Magnetic moments of MgTlVO4 (Pnma)

The starting structure is that of MgAgVO4 (Pnma), with Ag replaced by Tl.

Method
VASP relaxed the atoms and the lattice in PBE+U, with PBE PAW potentials (O, Mg, V_pv, Tl_d), a 520 eV cutoff, Gaussian smearing of 0.05 eV, U = 3.25 eV on V d and 3×3×4 k-points along the computed cell's own vectors. r2SCAN was run once at that geometry, with no U, from the same starting spins. The spins are collinear and spin–orbit coupling is left out, so no moment has an orbital part. An atom's moment is the part within a sphere round it, so the atoms' moments needn't add up to the cell's.

Computing times, on virtual CPUs of a shared server
Method | k-points | Work | Runs | Total CPU time
PBE+U (VASP) | 3×3×4 | 1 cell of 28 atoms, relaxed | 4 | 2.5 h
r2SCAN (VASP) | 3×3×4 | 1 cell of 28 atoms, fixed geometry | 1 | 84 min
A total includes any relaxation, mostly from another method's geometry, and further runs for band edges, spin states, other properties or references, whose cells and meshes can differ.

A machine-learned potential finds that the relaxed structure, once disturbed, distorts and gains about 103 meV per atom or more. The PBE+U formation energy is against the pure elements, each relaxed by the same method but with no U on V. It includes the fitted corrections of Wang et al. (2021) that the Materials Project uses: −0.687 eV for each O and −1.700 eV for each V. In a test on known compounds, such values lay typically 0.05 eV per atom from measured enthalpies, and over 0.18 in one case of ten. It doesn't show whether the crystal is stable against other compounds.

Results
Property | Method and value
Net spin moment of the 28-atom cell | PBE+U gives 0.00 μB, r2SCAN gives 0.00 μB
Formation energy | PBE+U gives −2.243 eV/atom
Volume | PBE+U gives 14.72 Å³ per atom

In PBE+U the state given has no atom with a moment of 0.1 μB or more, and a gap at the computed k-points. Its spins started with sizes of 3 μB on V. The crystal was first relaxed from a start with parallel spins, and two other patterns of signs were then tried at that geometry. Both ended with much the same moments as the first. An order that wasn't tried may lie lower. The relaxation kept the symmetry of the atoms and their starting spins. Any distortions of under 0.02 Å were then averaged out.

Structure
The crystal is orthorhombic (Pnma). Its 28-atom cell in JSON:
{"lattice_angstrom": [[9.6382, 0.0, 0.0], [0.0, 7.42, 0.0], [0.0, 0.0, 5.7624]], "species": ["O", "O", "O", "O", "O", "O", "O", "O", "O", "O", "O", "O", "O", "O", "O", "O", "Mg", "Mg", "Mg", "Mg", "V", "V", "V", "V", "Tl", "Tl", "Tl", "Tl"], "fractional": [[0.632, 0.75, 0.4653], [0.132, 0.75, 0.0347], [0.368, 0.25, 0.5347], [0.868, 0.25, 0.9653], [0.8893, 0.75, 0.7143], [0.3893, 0.75, 0.7857], [0.1107, 0.25, 0.2857], [0.6107, 0.25, 0.2143], [0.8794, 0.9318, 0.2732], [0.3794, 0.5682, 0.2268], [0.1206, 0.4318, 0.7268], [0.6206, 0.0682, 0.7732], [0.1206, 0.0682, 0.7268], [0.6206, 0.4318, 0.7732], [0.8794, 0.5682, 0.2732], [0.3794, 0.9318, 0.2268], [0.5, 0.5, 0.5], [0.0, 0.0, 0.0], [0.5, 0.0, 0.5], [0.0, 0.5, 0.0], [0.8182, 0.75, 0.4344], [0.3182, 0.75, 0.0656], [0.1818, 0.25, 0.5656], [0.6818, 0.25, 0.9344], [0.8466, 0.25, 0.4591], [0.3466, 0.25, 0.0409], [0.1534, 0.75, 0.5409], [0.6534, 0.75, 0.9591]]}

Spin moments in μB, in the same order of atoms:
PBE+U: 0.00 0.00 0.00 0.00 0.00 0.00 0.00 0.00 0.00 0.00 0.00 0.00 0.00 0.00 0.00 0.00 0.00 0.00 0.00 0.00 0.00 0.00 0.00 0.00 0.00 0.00 0.00 0.00
r2SCAN: 0.00 0.00 0.00 0.00 0.00 0.00 0.00 0.00 0.00 0.00 0.00 0.00 0.00 0.00 0.00 0.00 0.00 0.00 0.00 0.00 0.00 0.00 0.00 0.00 0.00 0.00 0.00 0.00